Tetragonal Zr5Zn from first principles

The starting structure is a calculated one from the Alexandria database (agm003299306).

How was it computed?
r2SCAN: meta-GGA DFT (our DFT code), gave the structure
PBEsol: plane-wave DFT (our DFT code), relaxed for itself
SevenNet-l3i5: machine-learned potential, relaxed for itself
HSE06: hybrid DFT (our DFT code), relaxed for itself

Computing times, on virtual CPUs of a shared AMD EPYC server
Method | k-points | One run
r2SCAN (our DFT code) | 11×11×3 | 23 s on 1 CPU
r2SCAN (VASP) | 11×11×3 | not given
PBEsol (our DFT code) | 11×11×3 | 15 s on 1 CPU
mBEEF (VASP) | 11×11×3 | not given
r2SCAN+SOC (our DFT code) | 11×11×3 | 31 s on 2 CPUs
HSE06 (our DFT code) | 10×10×3 | 44 s on 4 CPUs
HSE03 (our DFT code) | 10×10×3 | 38 s on 4 CPUs
SevenNet-l3i5 | n/a | under 1 s on 1 CPU
One run is the wall time to compute the 6-atom cell from scratch, at fixed geometry with those k-points, plus any analysis of its bands, orbitals and charges, which differs between methods.

HSE06 tends to make a metal's bands too wide and its moments too large, so a GGA is often nearer to measurement. The density of states is a broadened average over interpolated bands, and can be 20% or more from the value at the Fermi level itself. The k-mesh alone can make changes of about 3% in the density of states, so its trend here is hardly resolved.

Where are the atoms?
The crystal is tetragonal (P4/mmm). Its primitive cell in POSCAR format:
Zr5Zn
1.0
3.2371 0 0
0 3.2371 0
0 0 12.489
Zn Zr
1 5
Direct
0.5 0.5 0.5
0 0 0
0 0 0.3563
0 0 0.6437
0.5 0.5 0.1799
0.5 0.5 0.8201

What is known of its stability?
At 0 K, PBEsol finds no imaginary vibration at the zone centre.

What does the calculation predict?
Formation energy (eV/atom): r2SCAN gives −0.074, PBEsol gives −0.078, SevenNet-l3i5 gives −0.085, HSE06 gives −0.047
Bulk modulus (GPa): PBEsol gives 100, SevenNet-l3i5 gives 90, HSE06 gives 94
Density of states within 0.4 eV of E_F (states/eV per atom): r2SCAN gives 1.13, PBEsol gives 1.15, HSE06 gives 0.95
Shear modulus (GPa): SevenNet-l3i5 gives 23, HSE06 gives 42